Relaxed structures: Pb5SSe4

In Pb5SSe4, every Pb atom was replaced by Ge, Cd or Sn. Each began in the structure of Pb5SSe4, and the atoms and the lattice relaxed within its symmetry.

Pb5SSe4 (I4/m), relaxed in PBEsol (GPAW):
{"group": "I4/m", "cell": {"a": 9.572, "c": 6.059}, "sites": [["Pb", "2a", 0, 0, 0], ["Pb", "8h", 0.0977, 0.7064, 0.5], ["S", "2b", 0, 0, 0.5], ["Se", "8h", 0.0974, 0.6993, 0]]}

Ge5SSe4 (I4/m), unstable to distortion according to a learned potential, relaxed in r2SCAN (VASP):
{"group": "I4/m", "cell": {"a": 8.81, "c": 5.575}, "sites": [["Ge", "2a", 0, 0, 0], ["Ge", "8h", 0.0973, 0.7066, 0.5], ["S", "2b", 0, 0, 0.5], ["Se", "8h", 0.0985, 0.7, 0]]}

Sn5SSe4 (I4/m), relaxed in r2SCAN (VASP):
{"group": "I4/m", "cell": {"a": 9.45, "c": 5.984}, "sites": [["S", "2b", 0, 0, 0.5], ["Se", "8h", 0.0976, 0.6994, 0], ["Sn", "2a", 0, 0, 0], ["Sn", "8h", 0.0966, 0.706, 0.5]]}

Sn5SSe4 (I4/m), held on the lattice of Pb5SSe4, relaxed in PBEsol (GPAW):
{"group": "I4/m", "cell": {"a": 9.575, "c": 6.055}, "sites": [["S", "2b", 0, 0, 0.5], ["Se", "8h", 0.098, 0.6997, 0], ["Sn", "2a", 0, 0, 0], ["Sn", "8h", 0.0965, 0.7063, 0.5]]}

Sn5SSe4 (I4/m), held on the lattice of Pb5SSe4, relaxed in r2SCAN (VASP):
{"group": "I4/m", "cell": {"a": 9.705, "c": 6.139}, "sites": [["S", "2b", 0, 0, 0.5], ["Se", "8h", 0.0977, 0.6995, 0], ["Sn", "2a", 0, 0, 0], ["Sn", "8h", 0.0955, 0.7057, 0.5]]}
